Ru2CoNi (P4/mmm)

Ru2CoNi was built from Fe2CoNi (P4/mmm; itself made from CoFe by substitution) by replacing Fe by Ru.

How was it computed?
We optimised the atoms and lattice with plane-wave PBE in GPAW, keeping the symmetry. For comparison we relaxed it with the machine-learned potential PET-OMat-S and rSCAN (VASP).

Computing times, on virtual CPUs of a shared server
Method | k-points | One run
PBE (GPAW) | 13×13×7 | 2.9 min on 6 CPUs
rSCAN (VASP) | 13×13×7 | not given
PET-OMat-S | n/a | under 1 s on 1 CPU
One run is the wall time to compute the 4-atom cell from scratch, at fixed geometry with those k-points, plus any analysis of its bands, orbitals and charges, which differs between methods.

A machine-learned potential finds that this structure, once disturbed, distorts and gains at least 184 meV per atom. The density of states is a broadened average over interpolated bands, and can be 20% or more from the value at the Fermi level itself. Bulk Ru2CoNi was computed with parallel spins. At its relaxed geometry under PBE, one antiparallel start ends within 15 meV per magnetic atom, so the true order is left open.

What does the calculation predict?
Formation energy (eV/atom): PBE gives 0.296, PET-OMat-S gives 0.299, rSCAN gives 0.253
Spin moment per atom (μB): PBE gives 0.54, rSCAN gives 0.64
Volume per atom (Å³): PBE gives 12.52, PET-OMat-S gives 12.41, rSCAN gives 12.32
Density of states at E_F (states/eV per atom): PBE gives 1.51, rSCAN gives 0.91

It has no band gap in PBE, and the states at the Fermi level are mainly Ru d and Co d. LDA in the program VASP disagrees on the spin moment per atom, giving 0.33 μB.

What is known of its stability?
At 0 K, PBE in the program VASP finds it unstable against strain, though LDA in the program VASP finds no imaginary vibration at the zone centre. In PBE it is unstable against its elements.

Where are the atoms?
{"space_group": "P4/mmm (No. 123)", "abc_angstrom": [3.02, 3.02, 5.493], "angles": [90, 90, 90], "sites": [["Ru", "2g", 0, 0, 0.2457], ["Co", "1d", 0.5, 0.5, 0.5], ["Ni", "1c", 0.5, 0.5, 0]]}